Pb2Zn3S2Se3 (Imm2)

This crystal was built from Cd2Zn3S2Se3 (Imm2; itself made from ZnSe by substitution) by replacing Cd by Pb.

Our DFT code relaxed the cell in PBEsol, with our DFT code's soft PAW datasets, plane waves to 420 eV, Gaussian smearing of 0.02 eV. A copy was also relaxed with the hybrid HSE06 (our DFT code) and the machine-learned potential PET-OMat-S.

Computing times, on virtual CPUs of a shared AMD EPYC server
Method | k-points | One run
PBEsol (our DFT code) | 6×6×6 | 69 s on 1 CPU
r2SCAN (our DFT code) | 6×6×6 | 82 s on 1 CPU
TASK (VASP) | 6×6×6 | not given
B3LYP (our DFT code) | 4×4×4 | 74 s on 4 CPUs
HSE06 (our DFT code) | 4×4×4 | 2 min on 2 CPUs
PET-OMat-S | n/a | under 1 s on 1 CPU
One run is the wall time to compute the 10-atom cell from scratch, at fixed geometry with those k-points, plus any analysis of its bands, orbitals and charges, which differs between methods. Semilocal runs correct the energies, forces and stresses of B3LYP (our DFT code) and HSE06 (our DFT code) for a coarse k-mesh, and a single run's time leaves them out.

A machine-learned potential finds that this structure, once disturbed, distorts and gains at least 48 meV per atom. Spin-orbit coupling is left out of the properties listed below, though the crystal holds Pb. The formation energy's elemental references include the S8 molecule. The HSE06 k-mesh is coarse, which can put its gap about 0.1 eV off.

data_Pb2Zn3S2Se3
_symmetry_space_group_name_H-M 'Imm2'
_symmetry_Int_Tables_number 44
_cell_length_a 4.016
_cell_length_b 4.066
_cell_length_c 31.955
_cell_angle_alpha 90
_cell_angle_beta 90
_cell_angle_gamma 90
loop_
_atom_site_label
_atom_site_fract_x
_atom_site_fract_y
_atom_site_fract_z
S1 0.5 0 0.3557
S2 0 0.5 0.2791
Zn1 0 0 0.9808
Zn2 0 0 0.3943
Zn3 0 0 0.8175
Se1 0 0.5 0.4373
Se2 0.5 0 0.1537
Se3 0 0.5 0.0238
Pb1 0 0 0.2185
Pb2 0 0 0.5893

Band gap (eV): PBEsol gives 0.07, HSE06 gives 0.69
Formation energy (eV/atom): PBEsol gives −0.503, HSE06 gives −0.639, PET-OMat-S gives −0.553
Volume per atom (Å³): PBEsol gives 26.09, HSE06 gives 27.10, PET-OMat-S gives 27.55
Harmonic-mean electron mass (m_e): HSE06 gives 1.272

The hybrid B3LYP in our DFT code disagrees on the band gap, giving 1.23 eV.

At 0 K, PBEsol finds it unstable, with imaginary vibration at the zone centre (down to 36i cm⁻¹).